Relaxed structures: In4NP3

Biaxial strain was applied to In4NP3 in the (0001) plane. Positive strain is tensile. Indices refer to the conventional cell of the ordered crystal (R3m). On the cubic axes of the simpler crystal in which N and P aren't told apart, (0001) is of the type {111}. The atoms and the rest of the lattice relaxed, so that the only stress is the imposed one.

In4NP3 (R3m), relaxed in HSEsol:
{"group": "R3m", "cell": {"a": 3.978, "c": 39.212}, "sites": [["In", "3a", 0, 0, 0.2429], ["In", "3a", 0, 0, 0.5078], ["In", "3a", 0, 0, 0.7528], ["In", "3a", 0, 0, 0.9978], ["N", "3a", 0, 0, 0.5625], ["P", "3a", 0, 0, 0.062], ["P", "3a", 0, 0, 0.3073], ["P", "3a", 0, 0, 0.8169]]}

In4NP3 (R3m), +1% biaxial strain in the (0001) plane, relaxed in r2SCAN:
{"group": "R3m", "cell": {"a": 4.062, "c": 39.32}, "sites": [["In", "3a", 0, 0, 0.2428], ["In", "3a", 0, 0, 0.5074], ["In", "3a", 0, 0, 0.7525], ["In", "3a", 0, 0, 0.9976], ["N", "3a", 0, 0, 0.5626], ["P", "3a", 0, 0, 0.0623], ["P", "3a", 0, 0, 0.3077], ["P", "3a", 0, 0, 0.8171]]}

In4NP3 (R3m), +1% biaxial strain in the (0001) plane, relaxed in PBEsol:
{"group": "R3m", "cell": {"a": 4.041, "c": 39.189}, "sites": [["In", "3a", 0, 0, 0.0024], ["In", "3a", 0, 0, 0.2475], ["In", "3a", 0, 0, 0.4925], ["In", "3a", 0, 0, 0.7574], ["N", "3a", 0, 0, 0.4373], ["P", "3a", 0, 0, 0.183], ["P", "3a", 0, 0, 0.6923], ["P", "3a", 0, 0, 0.9377]]}

In4NP3 (R3m), +1% biaxial strain in the (0001) plane, relaxed in HSE06:
{"group": "R3m", "cell": {"a": 4.055, "c": 39.291}, "sites": [["In", "3a", 0, 0, 0.2428], ["In", "3a", 0, 0, 0.5074], ["In", "3a", 0, 0, 0.7525], ["In", "3a", 0, 0, 0.9976], ["N", "3a", 0, 0, 0.5625], ["P", "3a", 0, 0, 0.0623], ["P", "3a", 0, 0, 0.3077], ["P", "3a", 0, 0, 0.8171]]}

In4NP3 (R3m), +1% biaxial strain in the (0001) plane, relaxed in HSEsol:
{"group": "R3m", "cell": {"a": 4.018, "c": 38.97}, "sites": [["In", "3a", 0, 0, 0.2428], ["In", "3a", 0, 0, 0.5075], ["In", "3a", 0, 0, 0.7525], ["In", "3a", 0, 0, 0.9976], ["N", "3a", 0, 0, 0.5626], ["P", "3a", 0, 0, 0.0623], ["P", "3a", 0, 0, 0.3076], ["P", "3a", 0, 0, 0.8171]]}

In4NP3 (R3m), +2% biaxial strain in the (0001) plane, relaxed in r2SCAN:
{"group": "R3m", "cell": {"a": 4.102, "c": 39.092}, "sites": [["In", "3a", 0, 0, 0.2427], ["In", "3a", 0, 0, 0.5072], ["In", "3a", 0, 0, 0.7522], ["In", "3a", 0, 0, 0.9974], ["N", "3a", 0, 0, 0.5627], ["P", "3a", 0, 0, 0.0626], ["P", "3a", 0, 0, 0.308], ["P", "3a", 0, 0, 0.8173]]}

In4NP3 (R3m), +2% biaxial strain in the (0001) plane, relaxed in PBEsol:
{"group": "R3m", "cell": {"a": 4.081, "c": 38.944}, "sites": [["In", "3a", 0, 0, 0.2425], ["In", "3a", 0, 0, 0.5072], ["In", "3a", 0, 0, 0.7523], ["In", "3a", 0, 0, 0.9974], ["N", "3a", 0, 0, 0.5628], ["P", "3a", 0, 0, 0.0625], ["P", "3a", 0, 0, 0.308], ["P", "3a", 0, 0, 0.8173]]}

In4NP3 (R3m), +2% biaxial strain in the (0001) plane, relaxed in HSE06:
{"group": "R3m", "cell": {"a": 4.095, "c": 39.066}, "sites": [["In", "3a", 0, 0, 0.2427], ["In", "3a", 0, 0, 0.5072], ["In", "3a", 0, 0, 0.7523], ["In", "3a", 0, 0, 0.9974], ["N", "3a", 0, 0, 0.5625], ["P", "3a", 0, 0, 0.0626], ["P", "3a", 0, 0, 0.308], ["P", "3a", 0, 0, 0.8173]]}

In4NP3 (R3m), +2% biaxial strain in the (0001) plane, relaxed in HSEsol:
{"group": "R3m", "cell": {"a": 4.057, "c": 38.734}, "sites": [["In", "3a", 0, 0, 0.0026], ["In", "3a", 0, 0, 0.2477], ["In", "3a", 0, 0, 0.4927], ["In", "3a", 0, 0, 0.7574], ["N", "3a", 0, 0, 0.4373], ["P", "3a", 0, 0, 0.1827], ["P", "3a", 0, 0, 0.6921], ["P", "3a", 0, 0, 0.9375]]}

In4NP3 (R3m), +3% biaxial strain in the (0001) plane, relaxed in r2SCAN:
{"group": "R3m", "cell": {"a": 4.143, "c": 38.871}, "sites": [["In", "3a", 0, 0, 0.0029], ["In", "3a", 0, 0, 0.248], ["In", "3a", 0, 0, 0.493], ["In", "3a", 0, 0, 0.7575], ["N", "3a", 0, 0, 0.4373], ["P", "3a", 0, 0, 0.1825], ["P", "3a", 0, 0, 0.6917], ["P", "3a", 0, 0, 0.9372]]}

In4NP3 (R3m), +3% biaxial strain in the (0001) plane, relaxed in PBEsol:
{"group": "R3m", "cell": {"a": 4.121, "c": 38.71}, "sites": [["In", "3a", 0, 0, 0.0029], ["In", "3a", 0, 0, 0.248], ["In", "3a", 0, 0, 0.493], ["In", "3a", 0, 0, 0.7576], ["N", "3a", 0, 0, 0.4371], ["P", "3a", 0, 0, 0.1825], ["P", "3a", 0, 0, 0.6917], ["P", "3a", 0, 0, 0.9372]]}

In4NP3 (R3m), +3% biaxial strain in the (0001) plane, relaxed in HSE06:
{"group": "R3m", "cell": {"a": 4.135, "c": 38.849}, "sites": [["In", "3a", 0, 0, 0.0028], ["In", "3a", 0, 0, 0.248], ["In", "3a", 0, 0, 0.493], ["In", "3a", 0, 0, 0.7574], ["N", "3a", 0, 0, 0.4374], ["P", "3a", 0, 0, 0.1825], ["P", "3a", 0, 0, 0.6917], ["P", "3a", 0, 0, 0.9372]]}

In4NP3 (R3m), +3% biaxial strain in the (0001) plane, relaxed in HSEsol:
{"group": "R3m", "cell": {"a": 4.097, "c": 38.507}, "sites": [["In", "3a", 0, 0, 0.2425], ["In", "3a", 0, 0, 0.507], ["In", "3a", 0, 0, 0.752], ["In", "3a", 0, 0, 0.9971], ["N", "3a", 0, 0, 0.5628], ["P", "3a", 0, 0, 0.0628], ["P", "3a", 0, 0, 0.3082], ["P", "3a", 0, 0, 0.8176]]}

In4NP3 (R3m), +3% biaxial strain in the (0001) plane, other dimensions held, relaxed in r2SCAN:
{"group": "R3m", "cell": {"a": 4.143, "c": 39.557}, "sites": [["In", "3a", 0, 0, 0.0025], ["In", "3a", 0, 0, 0.2477], ["In", "3a", 0, 0, 0.4928], ["In", "3a", 0, 0, 0.7572], ["N", "3a", 0, 0, 0.4377], ["P", "3a", 0, 0, 0.1827], ["P", "3a", 0, 0, 0.6919], ["P", "3a", 0, 0, 0.9374]]}

In4NP3 (R3m), +3% biaxial strain in the (0001) plane, other dimensions held, relaxed in PBEsol:
{"group": "R3m", "cell": {"a": 4.121, "c": 39.441}, "sites": [["In", "3a", 0, 0, 0.0025], ["In", "3a", 0, 0, 0.2477], ["In", "3a", 0, 0, 0.4928], ["In", "3a", 0, 0, 0.7573], ["N", "3a", 0, 0, 0.4376], ["P", "3a", 0, 0, 0.1828], ["P", "3a", 0, 0, 0.6919], ["P", "3a", 0, 0, 0.9374]]}

In4NP3 (R3m), +3% biaxial strain in the (0001) plane, other dimensions held, relaxed in HSE06:
{"group": "R3m", "cell": {"a": 4.135, "c": 39.523}, "sites": [["In", "3a", 0, 0, 0.0025], ["In", "3a", 0, 0, 0.2477], ["In", "3a", 0, 0, 0.4928], ["In", "3a", 0, 0, 0.7571], ["N", "3a", 0, 0, 0.4378], ["P", "3a", 0, 0, 0.1827], ["P", "3a", 0, 0, 0.6919], ["P", "3a", 0, 0, 0.9374]]}

In4NP3 (R3m), +3% biaxial strain in the (0001) plane, other dimensions held, relaxed in HSEsol:
{"group": "R3m", "cell": {"a": 4.097, "c": 39.216}, "sites": [["In", "3a", 0, 0, 0.2428], ["In", "3a", 0, 0, 0.5073], ["In", "3a", 0, 0, 0.7523], ["In", "3a", 0, 0, 0.9975], ["N", "3a", 0, 0, 0.5623], ["P", "3a", 0, 0, 0.0626], ["P", "3a", 0, 0, 0.308], ["P", "3a", 0, 0, 0.8173]]}
